Relaxed structures: Y2Pt2Sn

In Y2Pt2Sn, every Pt atom was replaced by Ni or Au. Each began in the structure of Y2Pt2Sn, and the atoms and the lattice relaxed within its symmetry.

Y2Pt2Sn (Immm), relaxed in PBEsol (our DFT code):
{"group": "Immm", "cell": {"a": 4.512, "b": 5.699, "c": 8.324}, "sites": [["Pt", "4g", 0, 0.2702, 0], ["Sn", "2b", 0, 0.5, 0.5], ["Y", "4i", 0, 0, 0.2989]]}

Y2Pt2Sn (Immm), relaxed in AM05 (VASP):
{"group": "Immm", "cell": {"a": 4.507, "b": 5.684, "c": 8.335}, "sites": [["Pt", "4g", 0, 0.2697, 0], ["Sn", "2b", 0, 0.5, 0.5], ["Y", "4i", 0, 0, 0.2991]]}

Y2Pt2Sn (Immm), relaxed in r2SCAN+rVV10 (our DFT code):
{"group": "Immm", "cell": {"a": 4.521, "b": 5.74, "c": 8.358}, "sites": [["Pt", "4g", 0, 0.2709, 0], ["Sn", "2b", 0, 0.5, 0.5], ["Y", "4i", 0, 0, 0.2987]]}

Y2Pt2Sn (Immm), relaxed in HSE12s (our DFT code):
{"group": "Immm", "cell": {"a": 4.55, "b": 5.724, "c": 8.377}, "sites": [["Pt", "4g", 0, 0.2681, 0], ["Sn", "2b", 0, 0.5, 0.5], ["Y", "4i", 0, 0, 0.2994]]}

Y2Pt2Sn (Immm), relaxed in HSE06 (our DFT code):
{"group": "Immm", "cell": {"a": 4.56, "b": 5.728, "c": 8.366}, "sites": [["Pt", "4g", 0, 0.2685, 0], ["Sn", "2b", 0, 0.5, 0.5], ["Y", "4i", 0, 0, 0.2994]]}

Y2Ni2Sn (Immm), relaxed in AM05 (VASP):
{"group": "Immm", "cell": {"a": 4.226, "b": 5.566, "c": 8.212}, "sites": [["Ni", "4g", 0, 0.2871, 0], ["Sn", "2b", 0, 0.5, 0.5], ["Y", "4i", 0, 0, 0.2969]]}

Y2Ni2Sn (Immm), relaxed in HSE12s (our DFT code):
{"group": "Immm", "cell": {"a": 4.333, "b": 5.627, "c": 8.081}, "sites": [["Ni", "4g", 0, 0.2813, 0], ["Sn", "2b", 0, 0.5, 0.5], ["Y", "4i", 0, 0, 0.2949]]}

Y2Ni2Sn (Immm), relaxed in HSE06 (our DFT code):
{"group": "Immm", "cell": {"a": 4.325, "b": 5.627, "c": 8.114}, "sites": [["Ni", "4g", 0, 0.2832, 0], ["Sn", "2b", 0, 0.5, 0.5], ["Y", "4i", 0, 0, 0.2958]]}

Y2Au2Sn (Immm), relaxed in r2SCAN (our DFT code):
{"group": "Immm", "cell": {"a": 4.283, "b": 6.439, "c": 8.585}, "sites": [["Au", "4g", 0, 0.2876, 0], ["Sn", "2b", 0, 0.5, 0.5], ["Y", "4i", 0, 0, 0.2943]]}

Y2Au2Sn (Immm), relaxed in PBEsol (our DFT code):
{"group": "Immm", "cell": {"a": 4.25, "b": 6.376, "c": 8.493}, "sites": [["Au", "4g", 0, 0.2872, 0], ["Sn", "2b", 0, 0.5, 0.5], ["Y", "4i", 0, 0, 0.2946]]}

Y2Au2Sn (Immm), relaxed in r2SCAN+rVV10 (our DFT code):
{"group": "Immm", "cell": {"a": 4.275, "b": 6.4, "c": 8.534}, "sites": [["Au", "4g", 0, 0.2871, 0], ["Sn", "2b", 0, 0.5, 0.5], ["Y", "4i", 0, 0, 0.2944]]}

Y2Au2Sn (Immm), relaxed in HSE06 (our DFT code):
{"group": "Immm", "cell": {"a": 4.285, "b": 6.403, "c": 8.657}, "sites": [["Au", "4g", 0, 0.2866, 0], ["Sn", "2b", 0, 0.5, 0.5], ["Y", "4i", 0, 0, 0.2948]]}

Y2Au2Sn (Immm), held on the lattice of Y2Pt2Sn, relaxed in r2SCAN (our DFT code):
{"group": "Immm", "cell": {"a": 4.534, "b": 5.765, "c": 8.396}, "sites": [["Au", "4g", 0, 0.2738, 0], ["Sn", "2b", 0, 0.5, 0.5], ["Y", "4i", 0, 0, 0.2988]]}

Y2Au2Sn (Immm), held on the lattice of Y2Pt2Sn, relaxed in PBEsol (our DFT code):
{"group": "Immm", "cell": {"a": 4.512, "b": 5.699, "c": 8.324}, "sites": [["Au", "4g", 0, 0.2725, 0], ["Sn", "2b", 0, 0.5, 0.5], ["Y", "4i", 0, 0, 0.2998]]}

Y2Au2Sn (Immm), held on the lattice of Y2Pt2Sn, relaxed in r2SCAN+rVV10 (our DFT code):
{"group": "Immm", "cell": {"a": 4.522, "b": 5.74, "c": 8.358}, "sites": [["Au", "4g", 0, 0.2735, 0], ["Sn", "2b", 0, 0.5, 0.5], ["Y", "4i", 0, 0, 0.299]]}

Y2Au2Sn (Immm), held on the lattice of Y2Pt2Sn, relaxed in HSE06 (our DFT code):
{"group": "Immm", "cell": {"a": 4.56, "b": 5.726, "c": 8.368}, "sites": [["Au", "4g", 0, 0.2725, 0], ["Sn", "2b", 0, 0.5, 0.5], ["Y", "4i", 0, 0, 0.2994]]}
